Relaxed structures: MnRhAs

The amount of Cu in MnRhAs was varied, by putting it in place of one Rh atom in cells of 27 and 18 atoms. In each cell the atoms and the lattice relaxed.

MnRhAs (P-62m), spin-polarized, relaxed in PBEsol (Quantum ESPRESSO):
{"group": "P-62m", "cell": {"a": 6.412, "c": 3.59}, "sites": [["As", "1b", 0, 0, 0.5], ["As", "2c", "1/3", "2/3", 0], ["Mn", "3g", 0, 0.5975, 0.5], ["Rh", "3f", 0, 0.2631, 0]]}

Cu substituting for Rh in MnRhAs (P-62m), 11.1% Cu, spin-polarized, relaxed in PBEsol (Quantum ESPRESSO):
27
Lattice="6.3964 0 3.5881 -3.1982 5.5498 3.5883 -3.1982 -5.5498 3.5883" pbc="T T T"
As -0.034 0 1.816
As -3.191 -1.851 3.592
As 3.217 -1.835 3.588
Rh -0.836 -1.483 3.619
Rh 1.686 0 3.567
Rh -0.836 1.483 3.619
As 3.217 1.835 3.588
As -3.191 1.851 3.592
Mn -1.899 -3.364 5.376
Mn 1.311 -2.222 5.388
Mn -2.596 0 5.402
As 0.01 0 5.39
Mn 3.822 0 5.388
Mn 1.311 2.222 5.388
Mn -1.899 3.364 5.376
Rh 2.389 -4.093 7.169
As -3.213 -1.819 7.173
Rh -0.847 -1.491 7.152
Cu -4.778 0 7.164
Rh 1.686 0 7.212
Rh -0.847 1.491 7.152
As -3.213 1.819 7.173
Rh 2.389 4.093 7.169
Mn -2.601 0 8.944
As -0.049 0 8.942
Mn 1.297 -2.217 8.972
Mn 1.297 2.217 8.972

Cu substituting for Rh in MnRhAs (P-62m), 16.7% Cu, spin-polarized, relaxed in PBEsol (Quantum ESPRESSO):
{"group": "Amm2", "cell": {"a": 7.175, "b": 11.09, "c": 6.385}, "sites": [["As", "4c", 0.2513, 0, 0.9948], ["As", "4d", 0, 0.164, 0.5015], ["As", "4e", 0.5, 0.1658, 0.4998], ["Cu", "2a", 0, 0, 0.2561], ["Mn", "4c", 0.2473, 0, 0.5937], ["Mn", "8f", 0.249, 0.1977, 0.2049], ["Rh", "2b", 0.5, 0, 0.2616], ["Rh", "4d", 0, 0.1335, 0.8744], ["Rh", "4e", 0.5, 0.1336, 0.8672]]}
